Relaxed structures: Cu2MnSiS4

In Cu2MnSiS4, a fraction x of the Cu atoms was replaced by Ag. Every composition used one cell of 8 atoms with 2 of these sites, and the atoms and the lattice relaxed.

Cu2MnSiS4 (I-42m), spin-polarized, relaxed in HSE06 (our DFT code):
{"group": "I-42m", "cell": {"a": 5.391, "c": 10.363}, "sites": [["Cu", "4d", 0, 0.5, 0.25], ["Mn", "2a", 0, 0, 0], ["S", "8i", 0.2252, 0.2252, 0.6232], ["Si", "2b", 0, 0, 0.5]]}

Cu2MnSiS4 (I-42m), spin-polarized, relaxed in BEEF-vdW (VASP):
{"group": "I-42m", "cell": {"a": 5.396, "c": 10.454}, "sites": [["Cu", "4d", 0, 0.5, 0.25], ["Mn", "2a", 0, 0, 0], ["S", "8i", 0.2276, 0.2276, 0.6225], ["Si", "2b", 0, 0, 0.5]]}

CuAgMnSiS4 (I-4), spin-polarized, relaxed in PBEsol (our DFT code):
{"group": "I-4", "cell": {"a": 5.37, "c": 10.577}, "sites": [["Ag", "2d", 0, 0.5, 0.75], ["Cu", "2c", 0, 0.5, 0.25], ["Mn", "2a", 0, 0, 0], ["S", "8g", 0.214, 0.7521, 0.3829], ["Si", "2b", 0, 0, 0.5]]}

CuAgMnSiS4 (I-4), spin-polarized, relaxed in r2SCAN (our DFT code):
{"group": "I-4", "cell": {"a": 5.437, "c": 10.714}, "sites": [["Ag", "2d", 0, 0.5, 0.75], ["Cu", "2c", 0, 0.5, 0.25], ["Mn", "2a", 0, 0, 0], ["S", "8g", 0.2087, 0.7557, 0.3838], ["Si", "2b", 0, 0, 0.5]]}

CuAgMnSiS4 (I-4), spin-polarized, relaxed in BEEF-vdW (VASP):
{"group": "I-4", "cell": {"a": 5.473, "c": 10.964}, "sites": [["Ag", "2d", 0, 0.5, 0.75], ["Cu", "2c", 0, 0.5, 0.25], ["Mn", "2a", 0, 0, 0], ["S", "8g", 0.2091, 0.756, 0.386], ["Si", "2b", 0, 0, 0.5]]}

Ag2MnSiS4 (I-42m), spin-polarized, relaxed in PBEsol (our DFT code):
{"group": "I-42m", "cell": {"a": 5.367, "c": 11.388}, "sites": [["Ag", "4d", 0, 0.5, 0.25], ["Mn", "2a", 0, 0, 0], ["S", "8i", 0.2309, 0.2309, 0.6089], ["Si", "2b", 0, 0, 0.5]]}

Ag2MnSiS4 (I-42m), spin-polarized, relaxed in r2SCAN (our DFT code):
{"group": "I-42m", "cell": {"a": 5.419, "c": 11.663}, "sites": [["Ag", "4d", 0, 0.5, 0.25], ["Mn", "2a", 0, 0, 0], ["S", "8i", 0.2265, 0.2265, 0.6073], ["Si", "2b", 0, 0, 0.5]]}
